Relaxed structures: SiP

Biaxial strain was applied to SiP in the (0001) plane. Positive strain is tensile. The atoms and the rest of the lattice relaxed, so that the only stress is the imposed one.

SiP (R-3m), relaxed in rev-vdW-DF2 (Quantum ESPRESSO):
{"group": "R-3m", "cell": {"a": 3.54, "c": 22.57}, "sites": [["P", "6c", 0, 0, 0.2365], ["Si", "6c", 0, 0, 0.0519]]}

SiP (R-3m), relaxed in BLYP+D3 (SIESTA):
{"group": "R-3m", "cell": {"a": 3.618, "c": 23.246}, "sites": [["P", "6c", 0, 0, 0.2391], ["Si", "6c", 0, 0, 0.0511]]}

SiP (R-3m), -2% biaxial strain in the (0001) plane, relaxed in r2SCAN+D3(BJ) (VASP):
{"group": "R-3m", "cell": {"a": 3.446, "c": 22.819}, "sites": [["P", "6c", 0, 0, 0.2379], ["Si", "6c", 0, 0, 0.051]]}

SiP (R-3m), -2% biaxial strain in the (0001) plane, relaxed in rev-vdW-DF2 (Quantum ESPRESSO):
{"group": "R-3m", "cell": {"a": 3.469, "c": 22.787}, "sites": [["P", "6c", 0, 0, 0.2361], ["Si", "6c", 0, 0, 0.0515]]}

SiP (R-3m), -2% biaxial strain in the (0001) plane, relaxed in BLYP+D3 (SIESTA):
{"group": "R-3m", "cell": {"a": 3.546, "c": 23.441}, "sites": [["P", "6c", 0, 0, 0.2387], ["Si", "6c", 0, 0, 0.0508]]}

SiP (R-3m), -1% biaxial strain in the (0001) plane, relaxed in r2SCAN+D3(BJ) (VASP):
{"group": "R-3m", "cell": {"a": 3.481, "c": 22.724}, "sites": [["P", "6c", 0, 0, 0.2382], ["Si", "6c", 0, 0, 0.0512]]}

SiP (R-3m), -1% biaxial strain in the (0001) plane, relaxed in rev-vdW-DF2 (Quantum ESPRESSO):
{"group": "R-3m", "cell": {"a": 3.505, "c": 22.68}, "sites": [["P", "6c", 0, 0, 0.2363], ["Si", "6c", 0, 0, 0.0517]]}

SiP (R-3m), -1% biaxial strain in the (0001) plane, relaxed in BLYP+D3 (SIESTA):
{"group": "R-3m", "cell": {"a": 3.582, "c": 23.342}, "sites": [["P", "6c", 0, 0, 0.2389], ["Si", "6c", 0, 0, 0.051]]}

SiP (R-3m), +1% biaxial strain in the (0001) plane, relaxed in r2SCAN+D3(BJ) (VASP) (doubtful: two programs disagree under rev-vdW-DF2):
{"group": "R-3m", "cell": {"a": 3.552, "c": 22.501}, "sites": [["P", "6c", 0, 0, 0.2387], ["Si", "6c", 0, 0, 0.0517]]}

SiP (R-3m), +1% biaxial strain in the (0001) plane, relaxed in rev-vdW-DF2 (Quantum ESPRESSO) (doubtful: two programs disagree under rev-vdW-DF2):
{"group": "R-3m", "cell": {"a": 3.575, "c": 22.508}, "sites": [["P", "6c", 0, 0, 0.237], ["Si", "6c", 0, 0, 0.052]]}

SiP (R-3m), +1% biaxial strain in the (0001) plane, relaxed in r2SCAN+rVV10 (VASP):
{"group": "R-3m", "cell": {"a": 3.56, "c": 22.638}, "sites": [["P", "6c", 0, 0, 0.239], ["Si", "6c", 0, 0, 0.0515]]}

SiP (R-3m), +1% biaxial strain in the (0001) plane, relaxed in BLYP+D3 (SIESTA):
{"group": "R-3m", "cell": {"a": 3.654, "c": 23.147}, "sites": [["P", "6c", 0, 0, 0.2393], ["Si", "6c", 0, 0, 0.0514]]}

SiP (R-3m), +2% biaxial strain in the (0001) plane, relaxed in r2SCAN+D3(BJ) (VASP):
{"group": "R-3m", "cell": {"a": 3.587, "c": 22.401}, "sites": [["P", "6c", 0, 0, 0.239], ["Si", "6c", 0, 0, 0.0519]]}

SiP (R-3m), +2% biaxial strain in the (0001) plane, relaxed in rev-vdW-DF2 (Quantum ESPRESSO):
{"group": "R-3m", "cell": {"a": 3.611, "c": 22.341}, "sites": [["P", "6c", 0, 0, 0.2369], ["Si", "6c", 0, 0, 0.0524]]}

SiP (R-3m), +2% biaxial strain in the (0001) plane, relaxed in BLYP+D3 (SIESTA):
{"group": "R-3m", "cell": {"a": 3.69, "c": 23.04}, "sites": [["P", "6c", 0, 0, 0.2394], ["Si", "6c", 0, 0, 0.0516]]}

SiP (R-3m), +2% biaxial strain in the (0001) plane, other dimensions held, relaxed in r2SCAN+D3(BJ) (VASP):
{"group": "R-3m", "cell": {"a": 3.587, "c": 22.617}, "sites": [["P", "6c", 0, 0, 0.2397], ["Si", "6c", 0, 0, 0.0514]]}

SiP (R-3m), +2% biaxial strain in the (0001) plane, other dimensions held, relaxed in rev-vdW-DF2 (Quantum ESPRESSO):
{"group": "R-3m", "cell": {"a": 3.611, "c": 22.566}, "sites": [["P", "6c", 0, 0, 0.2377], ["Si", "6c", 0, 0, 0.0519]]}

SiP (R-3m), +2% biaxial strain in the (0001) plane, other dimensions held, relaxed in BLYP+D3 (SIESTA):
{"group": "R-3m", "cell": {"a": 3.69, "c": 23.246}, "sites": [["P", "6c", 0, 0, 0.24], ["Si", "6c", 0, 0, 0.0512]]}
